Hexagonal EuFe5 from first principles

This crystal was derived from EuNi5 (P6/mmm) by replacing Ni by Fe.

Method
The geometry is from PBEsol (VASP, 500 eV cutoff) under symmetry constraints. Single-point runs followed with PBEsol+SOC (VASP) and v2-sregTM (VASP). Values from the machine-learned potential PET-OMat-S follow a separate relaxation.

Computing times, on virtual CPUs of a shared Intel Xeon server
Method | k-points | One run
PBEsol (VASP) | 8×8×9 | 2.4 min on 12 CPUs
PBEsol+SOC (VASP) | 8×8×9 | 33 min on 6 CPUs
v2-sregTM (VASP) | 8×8×9 | 39 min on 4 CPUs
PET-OMat-S | n/a | under 1 s on 1 CPU
One run is the wall time to compute the 6-atom cell from scratch, at fixed geometry with those k-points, plus any analysis of its bands, orbitals and charges, which differs between methods.

PBEsol: Without U the 4f levels lie too near the Fermi level. PBEsol+SOC: Without U the 4f levels lie too near the Fermi level; the spins' axis needn't be the easy one; such a functional's orbital moments tend to be too small, by 30 to 50% in metallic Fe and Co and several times over in CoO; the orbital moments and any gap depend on which of an open shell's states the run finds, which needn't be the lowest. v2-sregTM: Without U the 4f levels lie too near the Fermi level. v2-sregTM is a simplified and regularised form of Tao and Mo's meta-GGA. The density of states is a broadened average over interpolated bands, and can be 20% or more from the value at the Fermi level itself. The spins were started parallel, and another order may lie lower. A review of the runs doubts the density of states from PBEsol (VASP), as the average over energy may be far from the value at the Fermi level itself, and can even change the other way.

Structure
Hexagonal, P6/mmm (No. 191), with a = 4.963 Å, c = 3.863 Å
Fe 2c (1/3, 2/3, 0), 3g (0, 1/2, 1/2)
Eu 1a (0, 0, 0)

Properties
Property | Method and value
Formation energy (eV/atom) | PBEsol gives 0.174, PET-OMat-S gives 0.171
Spin moment per atom (μB) | PBEsol gives 2.58, PBEsol+SOC gives 2.57, v2-sregTM gives 2.68
Volume per atom (Å³) | PBEsol gives 13.73, PET-OMat-S gives 14.99
Bulk modulus (GPa) | PET-OMat-S gives 93
Density of states at E_F (states/eV per atom) | PBEsol gives 2.64, PBEsol+SOC gives 2.23, v2-sregTM gives 2.20

It has no band gap in PBEsol, and the states at the Fermi level are mainly Eu f and Fe d.

Stability
At 0 K, PET-OMat-S finds no imaginary vibration in a supercell of 48 atoms. In PBEsol it is unstable against its elements.